Relaxed structures: MgZrN2

In MgZrN2, every Zr atom was replaced by Ti or Hf. Each began in the structure of MgZrN2, and the atoms and the lattice relaxed within its symmetry.

MgZrN2 (R-3m), relaxed in SCAN (VASP):
{"group": "R-3m", "cell": {"a": 3.209, "c": 15.342}, "sites": [["Mg", "3a", 0, 0, 0], ["N", "6c", 0, 0, 0.2464], ["Zr", "3b", 0, 0, 0.5]]}

MgZrN2 (R-3m), relaxed in TM (VASP):
{"group": "R-3m", "cell": {"a": 3.208, "c": 15.325}, "sites": [["Mg", "3a", 0, 0, 0], ["N", "6c", 0, 0, 0.2469], ["Zr", "3b", 0, 0, 0.5]]}

MgZrN2 (R-3m), relaxed in B1WC (VASP):
{"group": "R-3m", "cell": {"a": 3.192, "c": 15.273}, "sites": [["Mg", "3a", 0, 0, 0], ["N", "6c", 0, 0, 0.2459], ["Zr", "3b", 0, 0, 0.5]]}

MgTiN2 (R-3m), relaxed in SCAN (VASP):
{"group": "R-3m", "cell": {"a": 3.007, "c": 14.896}, "sites": [["Mg", "3a", 0, 0, 0], ["N", "6c", 0, 0, 0.2436], ["Ti", "3b", 0, 0, 0.5]]}

MgTiN2 (R-3m), relaxed in TM (VASP):
{"group": "R-3m", "cell": {"a": 3.011, "c": 14.921}, "sites": [["Mg", "3a", 0, 0, 0], ["N", "6c", 0, 0, 0.2438], ["Ti", "3b", 0, 0, 0.5]]}

MgHfN2 (R-3m), relaxed in SCAN (VASP):
{"group": "R-3m", "cell": {"a": 3.163, "c": 15.266}, "sites": [["Hf", "3b", 0, 0, 0.5], ["Mg", "3a", 0, 0, 0], ["N", "6c", 0, 0, 0.2455]]}

MgHfN2 (R-3m), relaxed in TM (VASP):
{"group": "R-3m", "cell": {"a": 3.169, "c": 15.274}, "sites": [["Hf", "3b", 0, 0, 0.5], ["Mg", "3a", 0, 0, 0], ["N", "6c", 0, 0, 0.2462]]}

MgHfN2 (R-3m), relaxed in B1WC (VASP):
{"group": "R-3m", "cell": {"a": 3.157, "c": 15.229}, "sites": [["Hf", "3b", 0, 0, 0.5], ["Mg", "3a", 0, 0, 0], ["N", "6c", 0, 0, 0.2453]]}

MgHfN2 (R-3m), relaxed in HSE06 (VASP):
{"group": "R-3m", "cell": {"a": 3.169, "c": 15.289}, "sites": [["Hf", "3b", 0, 0, 0.5], ["Mg", "3a", 0, 0, 0], ["N", "6c", 0, 0, 0.2452]]}

MgTiN2 (R-3m), held on the lattice of MgZrN2, relaxed in r2SCAN (our DFT code):
{"group": "R-3m", "cell": {"a": 3.214, "c": 15.384}, "sites": [["Mg", "3a", 0, 0, 0], ["N", "6c", 0, 0, 0.2404], ["Ti", "3b", 0, 0, 0.5]]}

MgTiN2 (R-3m), held on the lattice of MgZrN2, relaxed in PBEsol (our DFT code):
{"group": "R-3m", "cell": {"a": 3.2, "c": 15.314}, "sites": [["Mg", "3a", 0, 0, 0], ["N", "6c", 0, 0, 0.2401], ["Ti", "3b", 0, 0, 0.5]]}

MgTiN2 (R-3m), held on the lattice of MgZrN2, relaxed in SCAN (VASP):
{"group": "R-3m", "cell": {"a": 3.209, "c": 15.342}, "sites": [["Mg", "3a", 0, 0, 0], ["N", "6c", 0, 0, 0.2408], ["Ti", "3b", 0, 0, 0.5]]}

MgTiN2 (R-3m), held on the lattice of MgZrN2, relaxed in TM (VASP):
{"group": "R-3m", "cell": {"a": 3.208, "c": 15.325}, "sites": [["Mg", "3a", 0, 0, 0], ["N", "6c", 0, 0, 0.2412], ["Ti", "3b", 0, 0, 0.5]]}

MgTiN2 (R-3m), held on the lattice of MgZrN2, relaxed in B1WC (VASP):
{"group": "R-3m", "cell": {"a": 3.192, "c": 15.273}, "sites": [["Mg", "3a", 0, 0, 0], ["N", "6c", 0, 0, 0.2399], ["Ti", "3b", 0, 0, 0.5]]}

MgTiN2 (R-3m), held on the lattice of MgZrN2, relaxed in HSE06 (VASP):
{"group": "R-3m", "cell": {"a": 3.204, "c": 15.333}, "sites": [["Mg", "3a", 0, 0, 0], ["N", "6c", 0, 0, 0.2399], ["Ti", "3b", 0, 0, 0.5]]}
